Relaxed structures: CaCO3

Shear strain was applied to CaCO3 between [1-100] and [0001]. The strain is the decrease of the right angle between them, in hundredths of a radian. Only the atoms relaxed in the strained cells.

CaCO3 (R-3c), relaxed in LAK (VASP):
{"group": "R-3c", "cell": {"a": 5.022, "c": 16.849}, "sites": [["C", "6a", 0, 0, 0.25], ["Ca", "6b", 0, 0, 0], ["O", "18e", 0, 0.2576, 0.75]]}

CaCO3 (R-3c), +0.75% shear strain between [1-100] and [0001], relaxed in r2SCAN (VASP):
{"group": "C2/c", "cell": {"a": 8.697, "b": 5.021, "c": 6.334, "beta": 116.81}, "sites": [["C", "4e", 0, 0.2495, 0.75], ["Ca", "4d", 0.25, 0.25, 0.5], ["O", "4e", 0, 0.0076, 0.25], ["O", "8f", 0.1288, 0.3782, 0.7508]]}

CaCO3 (R-3c), +0.75% shear strain between [1-100] and [0001], relaxed in PBE (GPAW):
{"group": "C2/c", "cell": {"a": 8.742, "b": 5.047, "c": 6.429, "beta": 116.52}, "sites": [["C", "4e", 0, 0.2496, 0.75], ["Ca", "4d", 0.25, 0.25, 0.5], ["O", "4e", 0, 0.0073, 0.25], ["O", "8f", 0.1287, 0.3782, 0.7507]]}

CaCO3 (R-3c), +0.75% shear strain between [1-100] and [0001], relaxed in LAK (VASP):
{"group": "C2/c", "cell": {"a": 8.698, "b": 5.022, "c": 6.302, "beta": 116.96}, "sites": [["C", "4e", 0, 0.2495, 0.75], ["Ca", "4d", 0.25, 0.25, 0.5], ["O", "4e", 0, 0.0081, 0.25], ["O", "8f", 0.1291, 0.3784, 0.7509]]}

CaCO3 (R-3c), +0.75% shear strain between [1-100] and [0001], relaxed in WC (SIESTA):
{"group": "C2/c", "cell": {"a": 8.637, "b": 4.987, "c": 6.319, "beta": 116.67}, "sites": [["C", "4e", 0, 0.2495, 0.75], ["Ca", "4d", 0.25, 0.25, 0.5], ["O", "4e", 0, 0.012, 0.25], ["O", "8f", 0.131, 0.3803, 0.751]]}

CaCO3 (R-3c), +1.5% shear strain between [1-100] and [0001], relaxed in r2SCAN (VASP):
{"group": "C2/c", "cell": {"a": 8.697, "b": 5.021, "c": 6.314, "beta": 116.47}, "sites": [["C", "4e", 0, 0.2491, 0.75], ["Ca", "4d", 0.25, 0.25, 0.5], ["O", "4e", 0, 0.0081, 0.25], ["O", "8f", 0.1291, 0.3779, 0.7517]]}

CaCO3 (R-3c), +1.5% shear strain between [1-100] and [0001], relaxed in PBE (GPAW):
{"group": "C2/c", "cell": {"a": 8.742, "b": 5.047, "c": 6.41, "beta": 116.18}, "sites": [["C", "4e", 0, 0.2492, 0.75], ["Ca", "4d", 0.25, 0.25, 0.5], ["O", "4e", 0, 0.0077, 0.25], ["O", "8f", 0.1289, 0.3779, 0.7515]]}

CaCO3 (R-3c), +1.5% shear strain between [1-100] and [0001], relaxed in LAK (VASP):
{"group": "C2/c", "cell": {"a": 8.698, "b": 5.022, "c": 6.283, "beta": 116.62}, "sites": [["C", "4e", 0, 0.249, 0.75], ["Ca", "4d", 0.25, 0.25, 0.5], ["O", "4e", 0, 0.0087, 0.25], ["O", "8f", 0.1293, 0.378, 0.7518]]}

CaCO3 (R-3c), +1.5% shear strain between [1-100] and [0001], relaxed in WC (SIESTA):
{"group": "C2/c", "cell": {"a": 8.637, "b": 4.987, "c": 6.3, "beta": 116.33}, "sites": [["C", "4e", 0, 0.2488, 0.75], ["Ca", "4d", 0.25, 0.25, 0.5], ["O", "4e", 0, 0.0126, 0.25], ["O", "8f", 0.1313, 0.3797, 0.752]]}

CaCO3 (R-3c), +2.25% shear strain between [1-100] and [0001], relaxed in r2SCAN (VASP):
{"group": "C2/c", "cell": {"a": 8.697, "b": 5.021, "c": 6.295, "beta": 116.13}, "sites": [["C", "4e", 0, 0.2486, 0.75], ["Ca", "4d", 0.25, 0.25, 0.5], ["O", "4e", 0, 0.0085, 0.25], ["O", "8f", 0.1293, 0.3775, 0.7526]]}

CaCO3 (R-3c), +2.25% shear strain between [1-100] and [0001], relaxed in PBE (GPAW):
{"group": "C2/c", "cell": {"a": 8.742, "b": 5.047, "c": 6.39, "beta": 115.83}, "sites": [["C", "4e", 0, 0.2489, 0.75], ["Ca", "4d", 0.25, 0.25, 0.5], ["O", "4e", 0, 0.008, 0.25], ["O", "8f", 0.1291, 0.3776, 0.7522]]}

CaCO3 (R-3c), +2.25% shear strain between [1-100] and [0001], relaxed in LAK (VASP):
{"group": "C2/c", "cell": {"a": 8.699, "b": 5.022, "c": 6.263, "beta": 116.28}, "sites": [["C", "4e", 0, 0.2485, 0.75], ["Ca", "4d", 0.25, 0.25, 0.5], ["O", "4e", 0, 0.0092, 0.25], ["O", "8f", 0.1296, 0.3776, 0.7528]]}

CaCO3 (R-3c), +2.25% shear strain between [1-100] and [0001], relaxed in WC (SIESTA):
{"group": "C2/c", "cell": {"a": 8.637, "b": 4.987, "c": 6.281, "beta": 115.99}, "sites": [["C", "4e", 0, 0.2482, 0.75], ["Ca", "4d", 0.25, 0.25, 0.5], ["O", "4e", 0, 0.0133, 0.25], ["O", "8f", 0.1316, 0.3792, 0.7531]]}
